Relaxed structures: Ba4CaTe5

The outermost plane of Ba on both faces of a (11-20) film of Ba4CaTe5 was replaced by Sr or Pb. The film has 40 atoms in its cell. They relaxed, at the in-plane lattice that an earlier step gave it.

A (11-20) film of Ba4CaTe5, about 10 Å thick ({110} on the underlying cubic axes), relaxed in PBEsol:
40
Lattice="19.8849 -0.0001 0 -1.1658 8.2577 0 0 0 20.2224" pbc="T T F"
Te 9.942 0 6.44
Te 13.577 3.224 6.403
Te 5.142 5.033 6.403
Ba 16.079 0.801 6.631
Te 1.396 1.753 6.603
Ba 7.546 2.499 6.571
Ba 11.173 5.759 6.571
Te 17.323 6.505 6.603
Ba 2.64 7.457 6.631
Ca -0.583 4.129 7.136
Ca 0 0 8.777
Te 5.733 0.856 8.818
Ba 11.758 1.632 8.755
Ba 3.403 3.392 8.755
Te 9.36 4.129 8.847
Ba 15.316 4.866 8.755
Ba 6.962 6.626 8.755
Te 12.986 7.402 8.818
Te 17.722 2.397 9.044
Te 0.997 5.861 9.044
Te 1.58 1.732 11.179
Te 17.139 6.526 11.179
Te 9.942 0 11.375
Te 13.569 3.273 11.404
Ca -0.583 4.129 11.445
Te 5.15 4.985 11.404
Ba 15.899 0.737 11.467
Ba 7.544 2.497 11.467
Ba 11.175 5.761 11.467
Ba 2.82 7.521 11.467
Ca 0 0 13.087
Te 17.906 2.376 13.619
Ba 3.223 3.328 13.591
Ba 15.497 4.93 13.591
Te 0.813 5.882 13.619
Ba 11.756 1.63 13.651
Ba 6.963 6.628 13.651
Te 5.725 0.904 13.819
Te 9.36 4.129 13.782
Te 12.995 7.353 13.819

A (11-20) film of Ba4CaTe5, about 10 Å thick ({110} on the underlying cubic axes), relaxed in r2SCAN:
40
Lattice="19.8849 -0.0001 0 -1.1658 8.2577 0 0 0 20.2224" pbc="T T F"
Te 9.942 0 6.311
Te 13.585 3.219 6.276
Te 5.134 5.039 6.276
Ba 16.096 0.794 6.519
Te 1.385 1.774 6.494
Ba 7.542 2.503 6.466
Ba 11.177 5.755 6.466
Te 17.334 6.483 6.494
Ba 2.623 7.463 6.519
Ca -0.583 4.129 7.093
Ca 0 0 8.724
Ba 11.758 1.628 8.707
Ba 3.407 3.407 8.717
Ba 15.312 4.85 8.717
Ba 6.961 6.63 8.707
Te 5.73 0.861 8.783
Te 9.36 4.129 8.819
Te 12.989 7.396 8.783
Te 17.721 2.376 9.022
Te 0.998 5.882 9.022
Te 1.581 1.753 11.2
Te 17.138 6.505 11.2
Te 9.942 0 11.404
Te 13.572 3.268 11.439
Te 5.147 4.99 11.439
Ba 15.895 0.722 11.505
Ba 7.544 2.501 11.516
Ca -0.583 4.129 11.498
Ba 11.175 5.757 11.516
Ba 2.824 7.536 11.505
Ca 0 0 13.129
Te 17.917 2.355 13.729
Ba 3.206 3.334 13.704
Ba 15.513 4.923 13.704
Te 0.802 5.903 13.729
Ba 11.76 1.626 13.756
Ba 6.959 6.632 13.756
Te 5.717 0.91 13.947
Te 9.36 4.129 13.912
Te 13.002 7.348 13.947

A (11-20) film of Ba4CaTe5, about 10 Å thick ({110} on the underlying cubic axes), with Sr for the outermost Ba, relaxed in PBEsol:
40
Lattice="19.8849 -0.0001 0 -1.1658 8.2577 0 0 0 20.4148" pbc="T T F"
Te 9.942 0 6.542
Te 13.555 3.259 6.536
Te 5.164 4.999 6.536
Te 1.501 1.66 6.721
Te 17.218 6.598 6.721
Sr 15.986 0.804 6.924
Sr 7.562 2.49 6.852
Sr 11.157 5.767 6.852
Sr 2.734 7.453 6.924
Ca -0.583 4.129 7.159
Ba 11.742 1.636 8.831
Ba 6.977 6.621 8.831
Ca 0 0 8.851
Te 5.768 0.859 8.919
Ba 3.409 3.371 8.856
Te 9.36 4.129 8.925
Ba 15.31 4.887 8.856
Te 12.951 7.398 8.919
Te 17.723 2.408 9.079
Te 0.996 5.85 9.079
Te 1.579 1.721 11.336
Te 17.14 6.537 11.336
Te 9.942 0 11.489
Te 13.534 3.269 11.495
Te 5.185 4.988 11.495
Ba 15.893 0.758 11.559
Ba 7.56 2.492 11.583
Ca -0.583 4.129 11.564
Ba 11.159 5.765 11.583
Ba 2.826 7.5 11.559
Ca 0 0 13.256
Sr 3.316 3.325 13.491
Sr 15.403 4.933 13.491
Sr 11.74 1.638 13.563
Sr 6.979 6.619 13.563
Te 17.801 2.469 13.693
Te 0.918 5.789 13.693
Te 5.747 0.87 13.879
Te 9.36 4.129 13.872
Te 12.972 7.388 13.879

A (11-20) film of Ba4CaTe5, about 10 Å thick ({110} on the underlying cubic axes), with Sr for the outermost Ba, relaxed in r2SCAN:
40
Lattice="19.8849 -0.0001 0 -1.1658 8.2577 0 0 0 20.4148" pbc="T T F"
Te 9.942 0 6.424
Te 13.561 3.255 6.423
Te 5.158 5.002 6.423
Te 1.504 1.676 6.615
Te 17.215 6.582 6.615
Sr 15.985 0.797 6.827
Sr 7.559 2.495 6.753
Sr 11.16 5.762 6.753
Sr 2.734 7.46 6.827
Ca -0.583 4.129 7.093
Ca 0 0 8.786
Ba 11.74 1.632 8.786
Ba 3.409 3.383 8.823
Ba 15.31 4.874 8.823
Ba 6.979 6.626 8.786
Te 5.77 0.867 8.881
Te 9.36 4.129 8.887
Te 12.949 7.39 8.881
Te 17.725 2.389 9.045
Te 0.994 5.869 9.045
Te 1.577 1.74 11.37
Te 17.142 6.518 11.37
Te 9.942 0 11.528
Te 13.532 3.262 11.533
Te 5.187 4.996 11.533
Ba 15.893 0.745 11.592
Ba 7.562 2.497 11.628
Ca -0.583 4.129 11.629
Ba 11.158 5.761 11.628
Ba 2.826 7.512 11.592
Ca 0 0 13.321
Sr 3.317 3.331 13.588
Sr 15.402 4.926 13.588
Sr 11.743 1.634 13.661
Sr 6.976 6.624 13.661
Te 17.798 2.453 13.799
Te 0.921 5.805 13.799
Te 5.741 0.874 13.992
Te 9.36 4.129 13.991
Te 12.978 7.384 13.992

A (11-20) film of Ba4CaTe5, about 10 Å thick ({110} on the underlying cubic axes), with Pb for the outermost Ba, relaxed in PBEsol:
40
Lattice="19.8849 -0.0001 0 -1.1658 8.2577 0 0 0 20.4148" pbc="T T F"
Te 13.685 3.03 6.534
Te 5.034 5.228 6.534
Te 9.942 0 6.557
Te 1.394 1.838 6.7
Te 17.325 6.42 6.7
Pb 15.759 0.934 7.017
Pb 7.828 2.244 6.995
Pb 10.891 6.014 6.995
Pb 2.96 7.324 7.017
Ca -0.583 4.129 7.14
Ca 0 0 8.637
Ba 11.797 1.658 8.813
Ba 3.358 3.393 8.768
Ba 15.361 4.865 8.768
Ba 6.922 6.599 8.813
Te 5.883 0.933 8.923
Te 9.36 4.129 8.939
Te 12.837 7.324 8.923
Te 17.614 2.284 9.047
Te 1.105 5.973 9.047
Te 1.688 1.844 11.368
Te 17.031 6.413 11.368
Te 9.942 0 11.476
Te 13.419 3.196 11.492
Te 5.3 5.062 11.492
Ba 15.944 0.736 11.647
Ba 7.505 2.471 11.602
Ba 11.214 5.787 11.602
Ba 2.775 7.522 11.647
Ca -0.583 4.129 11.778
Ca 0 0 13.275
Pb 11.474 1.885 13.42
Pb 3.543 3.195 13.398
Pb 15.176 5.063 13.398
Pb 7.245 6.373 13.42
Te 17.908 2.291 13.715
Te 0.811 5.967 13.715
Te 5.617 1.099 13.881
Te 9.36 4.129 13.858
Te 13.102 7.159 13.881

A (11-20) film of Ba4CaTe5, about 10 Å thick ({110} on the underlying cubic axes), with Pb for the outermost Ba, relaxed in r2SCAN:
40
Lattice="19.8849 -0.0001 0 -1.1658 8.2577 0 0 0 20.4148" pbc="T T F"
Te 9.942 0 6.481
Te 1.439 1.905 6.517
Te 13.626 3.073 6.454
Te 5.093 5.185 6.454
Te 17.28 6.352 6.517
Pb 15.691 0.939 6.846
Pb 3.028 7.318 6.846
Pb 7.808 2.271 6.869
Pb 10.911 5.986 6.869
Ca -0.583 4.129 7.057
Ca 0 0 8.359
Ba 3.345 3.407 8.735
Ba 15.374 4.851 8.735
Te 5.888 0.956 8.844
Ba 11.789 1.65 8.797
Ba 6.93 6.608 8.797
Te 12.831 7.302 8.844
Te 17.581 2.194 8.931
Te 9.36 4.129 8.858
Te 1.139 6.064 8.931
Te 1.721 1.935 11.483
Te 16.998 6.323 11.483
Te 9.942 0 11.556
Ba 7.513 2.479 11.618
Te 13.414 3.173 11.571
Te 5.305 5.085 11.571
Ba 11.206 5.779 11.618
Ba 15.957 0.722 11.68
Ba 2.762 7.536 11.68
Ca -0.583 4.129 12.056
Ca 0 0 13.357
Pb 11.494 1.857 13.546
Pb 7.225 6.4 13.546
Pb 3.611 3.19 13.569
Pb 15.108 5.068 13.569
Te 17.863 2.223 13.898
Te 9.36 4.129 13.934
Te 0.856 6.034 13.898
Te 5.676 1.056 13.961
Te 13.043 7.202 13.961
